In5Ga2P4As3 (R3m)

The starting structure is that of InP (F-43m), with 3/7 of the P replaced by As and 2/7 of the In replaced by Ga in one ordered arrangement.

Method
Structure relaxed by PBE in the program VASP. Relaxed separately: the machine-learned potential PET-OMat-S.

Computing times, on virtual CPUs of a shared server
Method | k-points | One run
PBE (VASP) | 7×7×7 | 3.2 min on 8 CPUs
PET-OMat-S | n/a | under 1 s on 1 CPU
One run is the wall time to compute the 14-atom cell from scratch, at fixed geometry with those k-points, plus any analysis of its bands, orbitals and charges, which differs between methods.

The formation energy's elemental references include orthorhombic P.

Structure
The crystal is trigonal (R3m). Its primitive cell in fractional coordinates:
a, b, c = 4.193, 4.193, 24.188 Å; α, β, γ = 90°, 94.97°, 120°
P 0.4967 0.2484 0.7451
P 0.0674 0.5337 0.6011
P 0.2141 0.107 0.3211
P 0.7848 0.3924 0.1772
Ga 0.7148 0.8574 0.5722
Ga 0.4323 0.7161 0.1484
As 0.929 0.9645 0.8935
As 0.6461 0.823 0.4691
As 0.3634 0.6817 0.0451
In 0.0026 0.0013 0.0039
In 0.5679 0.284 0.8519
In 0.1391 0.5695 0.7086
In 0.2853 0.1427 0.428
In 0.8565 0.4283 0.2848

Ga has 1 As at 2.48 to 2.49 and 3 P at 2.52 Å.

Properties
Property | PBE | PET-OMat-S
Formation energy (eV/atom) | −0.234 | −0.231
Volume per atom (Å³) | 26.18 | 26.20
Bulk modulus (GPa) | n/a | 56

It has no band gap in PBE.

Stability
At 0 K, PET-OMat-S finds no imaginary vibration in a supercell of 56 atoms.